Relaxed structures: VSnS4

Hydrostatic pressure was applied to VSnS4. The atoms and the lattice relaxed at each pressure.

VSnS4 (Cmmm), at 1 GPa, spin-polarized, relaxed in PBEsol (VASP):
{"group": "Cmmm", "cell": {"a": 8.001, "b": 8.026, "c": 3.726}, "sites": [["S", "4h", 0.1788, 0, 0.5], ["S", "4i", 0, 0.2899, 0], ["Sn", "2c", 0, 0.5, 0.5], ["V", "2a", 0, 0, 0]]}

VSnS4 (Cmmm), at 2 GPa, spin-polarized, relaxed in PBEsol (VASP):
{"group": "Cmmm", "cell": {"a": 7.963, "b": 7.995, "c": 3.718}, "sites": [["S", "4h", 0.1791, 0, 0.5], ["S", "4i", 0, 0.2898, 0], ["Sn", "2c", 0, 0.5, 0.5], ["V", "2a", 0, 0, 0]]}

VSnS4 (Cmmm), at 3 GPa, spin-polarized, relaxed in PBEsol (VASP):
{"group": "Cmmm", "cell": {"a": 7.928, "b": 7.967, "c": 3.71}, "sites": [["S", "4h", 0.1794, 0, 0.5], ["S", "4i", 0, 0.2897, 0], ["Sn", "2c", 0, 0.5, 0.5], ["V", "2a", 0, 0, 0]]}
